Relaxed structures: Cd6S5Se

One point defect at a time was put into Cd6S5Se: S vacancy (site 2 of 5); Cd vacancy (site 3 of 6). The perfect cell has 36 atoms. Its lattice was held, and the atoms relaxed.

Cd6S5Se (Cm), relaxed in r2SCAN (VASP):
{"group": "Cm", "cell": {"a": 15.465, "b": 4.197, "c": 9.971, "beta": 105.18}, "sites": [["Cd", "2a", 0.0551, 0.5, 0.1096], ["Cd", "2a", 0.1175, 0.5, 0.7257], ["Cd", "2a", 0.2222, 0, 0.444], ["Cd", "2a", 0.2765, 0, 0.0576], ["Cd", "2a", 0.3862, 0.5, 0.7833], ["Cd", "2a", 0.443, 0.5, 0.3795], ["S", "2a", 0.0709, 0, 0.2609], ["S", "2a", 0.1818, 0.5, 0.988], ["S", "2a", 0.2384, 0.5, 0.5948], ["S", "2a", 0.3469, 0, 0.3177], ["S", "2a", 0.4017, 0, 0.9335], ["Se", "2a", 0.0139, 0, 0.6514]]}

A neutral S vacancy (site 2 of 5) in Cd6S5Se (Cm), 36-atom cell, relaxed in r2SCAN (VASP):
35
Lattice="7.7326 -6.2951 -0.0016 7.7326 6.2951 -0.0016 -2.6094 0 9.624" pbc="T T T"
Cd 11.813 -2.098 0.541
Cd 4.02 0.055 0.521
Cd 11.753 2.044 0.52
Cd 8.262 4.197 1.108
Cd 8.089 -3.726 1.256
Cd 8.089 -0.471 1.256
S 0.444 0.152 2.441
S 8.176 1.946 2.439
S 4.608 -4.143 3
S 4.608 -0.053 3
Cd 6.285 -2.098 3.144
S 4.617 4.197 3.067
Cd 13.662 0.064 3.639
Cd 5.93 2.035 3.641
Cd 2.324 -0.003 4.19
Cd 10.057 2.101 4.189
Cd 10.487 -2.098 4.73
S 2.088 -2.098 5.643
S 9.858 0.058 5.794
S 2.125 2.04 5.796
Se 6.258 -2.098 5.966
Se -1.488 0.017 6.28
Se 6.245 2.081 6.279
Cd 7.572 -4.111 7.031
Cd 7.572 -0.086 7.031
Cd 7.651 4.197 6.984
Cd 3.962 -2.098 7.377
Cd 11.699 0.06 7.627
Cd 3.966 2.039 7.629
S 3.719 -4.11 8.977
S 3.719 -0.087 8.977
S 3.744 4.197 9.008
S 0.174 -2.098 9.516
S 7.781 -4.124 9.585
S 7.781 -0.073 9.585

A neutral S vacancy (site 2 of 5) in Cd6S5Se (Cm), 36-atom cell, relaxed in PBEsol (VASP):
35
Lattice="7.6693 -6.2388 -0.0054 7.6693 6.2388 -0.0054 -2.5928 0 9.5413" pbc="T T T"
Cd 11.713 -2.08 0.534
Cd 3.987 0.056 0.517
Cd 11.657 2.024 0.511
Cd 8.196 4.159 1.093
Cd 8.017 -3.69 1.238
Cd 8.017 -0.469 1.238
S 0.444 0.155 2.415
S 8.113 1.924 2.41
S 4.574 -4.105 2.975
S 4.574 -0.054 2.975
S 4.585 4.159 3.04
Cd 6.234 -2.08 3.1
Cd 13.557 0.061 3.6
Cd 5.887 2.019 3.605
Cd 9.975 2.08 4.147
Cd 2.306 -0.001 4.152
Cd 10.402 -2.08 4.684
S 2.069 -2.08 5.59
S 9.769 0.06 5.741
S 2.1 2.019 5.746
Se 6.197 -2.08 5.898
Se -1.479 0.019 6.229
Se 6.191 2.06 6.224
Cd 7.588 4.159 6.919
Cd 7.507 -4.067 6.97
Cd 7.507 -0.092 6.97
Cd 3.925 -2.08 7.311
Cd 11.595 0.055 7.553
Cd 3.926 2.025 7.558
S 3.68 -4.074 8.897
S 3.68 -0.086 8.897
S 3.705 4.159 8.933
S 0.169 -2.08 9.435
S 7.706 -4.087 9.503
S 7.706 -0.072 9.503

A neutral Cd vacancy (site 3 of 6) in Cd6S5Se (Cm), 36-atom cell, spin-polarized, relaxed in r2SCAN (VASP):
35
Lattice="7.7326 -6.2951 -0.0016 7.7326 6.2951 -0.0016 -2.6094 0 9.624" pbc="T T T"
Cd 11.892 -2.087 0.609
Cd 4.107 0 0.566
Cd 11.892 2.087 0.609
Cd 8.29 -4.258 1.112
Cd 8.303 0 1.069
Cd 8.29 4.258 1.112
S 8.147 -2.104 2.512
S 8.147 2.104 2.512
S 0.372 0 2.57
S 4.562 -4.232 3.087
S 4.554 0 3.069
S 4.562 4.232 3.087
Cd 5.844 -2.149 3.644
Cd 5.844 2.149 3.644
Cd 10.053 -2.105 4.246
Cd 2.251 0 4.232
Cd 10.053 2.105 4.246
S 2.127 -2.094 5.733
S 9.848 0 5.713
S 2.127 2.094 5.733
Se -1.525 0 6.06
Se 6.247 -2.099 6.275
Se 6.247 2.099 6.275
Cd 7.618 -4.259 6.951
Cd 7.67 0 7.002
Cd 7.618 4.259 6.951
Cd 3.917 -2.102 7.548
Cd 11.701 0 7.474
Cd 3.917 2.102 7.548
S 3.797 -4.216 8.971
S 3.772 0 8.994
S 3.797 4.216 8.971
S 0.228 -2.104 9.492
S 7.976 0 9.52
S 0.228 2.104 9.492

A neutral Cd vacancy (site 3 of 6) in Cd6S5Se (Cm), 36-atom cell, spin-polarized, relaxed in PBEsol (VASP) (doubtful):
35
Lattice="7.6693 -6.2388 -0.0054 7.6693 6.2388 -0.0054 -2.5928 0 9.5413" pbc="T T T"
Cd 11.797 -2.073 0.613
Cd 4.074 0 0.56
Cd 11.797 2.073 0.613
Cd 8.231 -4.233 1.106
Cd 8.233 0 1.063
Cd 8.231 4.233 1.106
S 8.075 -2.09 2.49
S 8.075 2.09 2.49
S 0.324 0 2.566
S 4.516 0 3.043
S 4.546 -4.239 3.076
S 4.546 4.239 3.076
Cd 5.78 -2.144 3.603
Cd 5.78 2.144 3.603
Cd 9.981 -2.093 4.194
Cd 2.225 0 4.174
Cd 9.981 2.093 4.194
S 2.096 -2.071 5.682
S 9.776 0 5.662
S 2.096 2.071 5.682
Se -1.533 0 5.915
Se 6.192 -2.086 6.219
Se 6.192 2.086 6.219
Cd 7.538 -4.258 6.889
Cd 7.623 0 6.94
Cd 7.538 4.258 6.889
Cd 11.647 0 7.398
Cd 3.874 -2.087 7.482
Cd 3.874 2.087 7.482
S 3.761 -4.183 8.897
S 3.738 0 8.914
S 3.761 4.183 8.897
S 0.218 -2.086 9.409
S 7.905 0 9.439
S 0.218 2.086 9.409
